Relaxed structures: NaSb

Films of NaSb with (001) faces were cut to different thicknesses. Each has the bulk's composition, and bare surfaces. The in-plane lattice was held at the bulk's, and all atoms relaxed.

The (001) surface of NaSb (P21/c), 5.5 Å film, relaxed in r2SCAN:
8
Lattice="6.7889 0 0 0 6.3362 0 0 0 17.6069" pbc="T T F"
Na 5.142 0.961 6.773
Sb 5.394 4.125 7.175
Na 1.321 2.592 8.078
Sb 0.703 5.82 8.257
Sb 4.227 2.652 9.35
Na 3.609 5.76 9.529
Sb 6.325 0.957 10.432
Na 6.576 4.129 10.834

The (001) surface of NaSb (P21/c), 11.0 Å film, relaxed in r2SCAN:
16
Lattice="6.7889 0 0 0 6.3362 0 0 0 23.0893" pbc="T T F"
Na 5.114 0.971 6.73
Sb 5.368 4.166 7.129
Na 1.313 2.635 8.053
Sb 0.703 5.809 8.18
Sb 4.28 2.631 9.289
Na 3.566 5.727 9.634
Sb 6.419 1.011 10.358
Na 6.477 4.221 11.081
Na 2.359 2.116 12.009
Sb 2.417 5.325 12.732
Na 5.27 0.609 13.455
Sb 4.556 3.705 13.801
Sb 1.344 0.527 14.91
Na 0.735 3.701 15.037
Sb 3.469 2.171 15.96
Na 3.722 5.366 16.36

The (001) surface of NaSb (P21/c), 16.4 Å film, relaxed in r2SCAN:
24
Lattice="6.7889 0 0 0 6.3362 0 0 0 28.5716" pbc="T T F"
Na 5.094 0.952 6.69
Sb 5.346 4.148 7.092
Na 1.286 2.616 8.022
Sb 0.677 5.79 8.151
Sb 4.256 2.611 9.248
Na 3.548 5.712 9.59
Sb 6.396 0.998 10.325
Na 6.443 4.202 11.057
Na 2.345 2.119 11.976
Sb 2.395 5.298 12.681
Na 5.257 0.624 13.427
Sb 4.555 3.772 13.764
Sb 1.398 0.604 14.807
Na 0.696 3.793 15.144
Sb 3.559 2.13 15.891
Na 3.608 5.287 16.596
Na 6.299 1.034 17.515
Sb 6.346 4.166 18.246
Na 2.405 2.544 18.981
Sb 1.698 5.779 19.324
Sb 5.276 2.622 20.421
Na 4.667 5.784 20.55
Sb 0.607 0.98 21.48
Na 0.86 4.12 21.882
